Crystal record: SiTeI (C2/m)

The starting structure is a calculated one from the Alexandria database (agm003609654).

How was it computed?
We optimised the atoms and lattice with plane-wave r2SCAN+D3(BJ) in our DFT code, keeping the symmetry. For comparison we relaxed it with rVV10 (our DFT code), the machine-learned potential PET-MAD-S 1.6+D3(BJ) and the hybrid HSE06+D3(BJ) (our DFT code).

Computing times, on virtual CPUs of a shared AMD EPYC server
Method | k-points | One run
r2SCAN+D3(BJ) (our DFT code) | 6×6×6 | 85 s on 1 CPU
r2SCAN+D3(BJ) (GPAW) | 6×6×6 | not given
rVV10 (our DFT code) | 6×6×6 | 64 s on 1 CPU
r2SCAN (GPAW) | 6×6×6 | not given
DD-r2SCANH (VASP) | 3×3×3 | not given
HSE06+D3(BJ) (our DFT code) | 3×3×3 | 48 s on 1 CPU
PET-MAD-S 1.6+D3(BJ) | n/a | under 1 s on 1 CPU
One run is the wall time to compute the 6-atom cell from scratch, at fixed geometry with those k-points, plus any analysis of its bands, orbitals and charges, which differs between methods. One run of DD-r2SCANH (VASP) leaves out the run for its permittivity. Semilocal runs correct the energies, forces and stresses of HSE06+D3(BJ) (our DFT code) for a coarse k-mesh, and a single run's time leaves them out.

The formation energy's elemental references include the I2 molecule. HSE06+D3(BJ) (our DFT code): In tests on layered crystals, this functional made a layer's own lattice about 1% too small, and put the layers about 3% too close.

What does the calculation predict?
Property | r2SCAN+D3(BJ) | rVV10 | PET-MAD-S 1.6+D3(BJ) | HSE06+D3(BJ)
Formation energy (eV/atom) | −0.328 | −0.298 | −0.351 | −0.345
Bulk modulus (GPa) | n/a | 20 | 16 | 21
Shear modulus (GPa) | n/a | 11 | 11 | 13

What is known of its stability?
At 0 K, rVV10 finds no imaginary vibration at the zone centre.

Where are the atoms?
The crystal is monoclinic (C2/m). Its primitive cell in extended XYZ format, in Å:
6
Lattice="0 -3.9125 0 -7.4818 1.9562 -0.9664 -3.1292 1.9562 -7.6949" pbc="T T T"
Si -3.46 -1.956 -6.574
Si -7.151 1.956 -2.087
Te -8.217 0 -3.295
Te -2.394 0 -5.366
I -4.713 -1.956 -2.155
I -5.898 1.956 -6.507